Relaxed structures: KLiTlSb

Films of KLiTlSb with (11-20) faces were cut to different thicknesses. Each has the bulk's composition, and bare surfaces. Indices refer to the conventional cell of the ordered crystal (R3m). The in-plane lattice was held at the bulk's, and all atoms relaxed.

KLiTlSb (R3m), relaxed in HSE06 (VASP):
{"group": "R3m", "cell": {"a": 4.733, "c": 20.375}, "sites": [["K", "3a", 0, 0, 0.0007], ["Li", "3a", 0, 0, 0.7918], ["Sb", "3a", 0, 0, 0.4545], ["Tl", "3a", 0, 0, 0.2061]]}

KLiTlSb (R3m), relaxed in PBEsol (GPAW):
{"group": "R3m", "cell": {"a": 4.703, "c": 19.577}, "sites": [["K", "3a", 0, 0, 0.9974], ["Li", "3a", 0, 0, 0.7939], ["Sb", "3a", 0, 0, 0.4545], ["Tl", "3a", 0, 0, 0.2074]]}

The (11-20) surface of KLiTlSb (R3m), 4.7 Å film, relaxed in HSE06 (VASP):
8
Lattice="7.3216 0.0848 0 -3.1504 7.5726 0 0 0 15.3549" pbc="T T F"
Tl 1.964 5.299 5.989
Li 2.223 2.087 6.31
K 5.491 4.175 6.928
Sb -0.132 7.215 6.89
K 7.066 0.389 8.427
Sb 1.443 3.429 8.465
Li 0.648 5.873 9.045
Tl 3.539 1.513 9.366

The (11-20) surface of KLiTlSb (R3m), 4.7 Å film, relaxed in PBEsol (GPAW):
8
Lattice="7.0697 0.0002 0 -3.1289 7.521 0 0 0 15.3549" pbc="T T F"
Tl 1.849 5.184 6.039
Li 2.134 2.093 6.276
Sb -0.192 7.143 6.854
K 5.212 4.031 6.993
K 6.777 0.27 8.362
Sb 1.373 3.382 8.501
Li 0.57 5.854 9.079
Tl 3.414 1.423 9.316

The (11-20) surface of KLiTlSb (R3m), 4.7 Å film, relaxed in r2SCAN (VASP):
8
Lattice="7.2242 0.0451 0 -3.1496 7.5708 0 0 0 15.3549" pbc="T T F"
Tl 1.937 5.268 6.019
Li 2.162 2.102 6.3
K 5.375 4.097 6.917
Sb -0.157 7.212 6.854
K 6.95 0.311 8.438
Sb 1.418 3.427 8.501
Li 0.588 5.887 9.055
Tl 3.512 1.482 9.336

The (11-20) surface of KLiTlSb (R3m), 7.1 Å film, relaxed in HSE06 (VASP):
12
Lattice="7.3216 0.0848 0 -3.1504 7.5726 0 0 0 17.7098" pbc="T T F"
Tl 2.037 5.343 6.361
K 5.585 3.999 6.483
Sb -0.13 7.275 6.461
Li 2.109 2.226 6.621
K 0.104 0.041 8.855
Tl 3.954 1.512 8.855
Sb 1.029 3.411 8.855
Li 0.177 6.023 8.855
Li 2.109 2.226 11.089
K 5.585 3.999 11.227
Sb -0.13 7.275 11.248
Tl 2.037 5.343 11.349

The (11-20) surface of KLiTlSb (R3m), 7.1 Å film, relaxed in PBEsol (GPAW):
12
Lattice="7.0697 0.0002 0 -3.1289 7.521 0 0 0 17.7098" pbc="T T F"
K 5.343 3.886 6.352
Sb 0.016 7.272 6.443
Li 1.977 2.197 6.648
Tl 1.989 5.174 6.622
Tl 3.716 1.53 8.855
Sb 0.671 3.296 8.855
Li 0.054 5.992 8.855
K 3.92 7.476 8.855
Li 1.977 2.197 11.061
Tl 1.989 5.174 11.088
Sb 0.016 7.272 11.267
K 5.343 3.886 11.358

The (11-20) surface of KLiTlSb (R3m), 7.1 Å film, relaxed in r2SCAN (VASP):
12
Lattice="7.2242 0.0451 0 -3.1496 7.5708 0 0 0 17.7098" pbc="T T F"
K 5.495 3.942 6.374
Sb -0.044 7.306 6.444
Tl 2.027 5.272 6.465
Li 2.043 2.224 6.65
Tl 3.869 1.561 8.855
Sb 0.829 3.364 8.855
Li 0.122 6.031 8.855
K -3.132 7.547 8.855
Li 2.043 2.224 11.059
Tl 2.027 5.272 11.244
K 5.495 3.942 11.336
Sb -0.044 7.306 11.265

The (11-20) surface of KLiTlSb (R3m), 9.4 Å film, relaxed in HSE06 (VASP):
16
Lattice="7.3216 0.0848 0 -3.1504 7.5726 0 0 0 20.0646" pbc="T T F"
Tl 2.085 5.372 6.263
Li 2.129 2.195 6.488
K 5.588 4.067 6.535
Sb -0.087 7.293 6.626
K 0.031 0.015 8.744
Sb 1.105 3.397 8.672
Tl 3.876 1.577 9.039
Li 0.193 5.98 8.959
Tl 2.301 5.364 11.026
Li 1.768 2.194 11.105
K -1.544 3.801 11.321
Sb -0.47 7.183 11.393
Sb 1.488 3.506 13.438
K 7.163 0.281 13.529
Li 0.554 5.981 13.577
Tl 3.66 1.585 13.801

The (11-20) surface of KLiTlSb (R3m), 9.4 Å film, relaxed in PBEsol (GPAW):
16
Lattice="7.0697 0.0002 0 -3.1289 7.521 0 0 0 20.0646" pbc="T T F"
Tl 1.937 5.23 6.262
Li 2.047 2.204 6.442
K 5.32 3.91 6.568
Sb -0.118 7.241 6.618
Sb 1.036 3.344 8.697
K 3.903 7.501 8.708
Tl 3.727 1.536 9.025
Li 0.156 5.934 8.954
Tl 2.163 5.297 11.039
Li 1.721 2.174 11.111
K 5.467 3.741 11.356
Sb -0.529 7.104 11.368
Sb 1.447 3.48 13.447
K 6.885 0.15 13.496
Li 0.482 5.965 13.622
Tl 3.502 1.469 13.802

The (11-20) surface of KLiTlSb (R3m), 9.4 Å film, relaxed in r2SCAN (VASP):
16
Lattice="7.2242 0.0451 0 -3.1496 7.5708 0 0 0 20.0646" pbc="T T F"
Tl 2.056 5.283 6.336
K 5.508 3.983 6.439
Li 2.126 2.232 6.535
Sb 0.014 7.344 6.621
Sb 0.965 3.355 8.699
K 4.035 7.602 8.655
Li 0.13 5.967 8.95
Tl 3.801 1.589 9.099
Tl 2.226 5.374 10.966
Li 1.705 2.182 11.114
K 5.61 3.817 11.41
Sb -0.61 7.141 11.366
Sb 1.589 3.558 13.443
Li 0.552 6.018 13.529
K 7.083 0.198 13.626
Tl 3.63 1.498 13.729
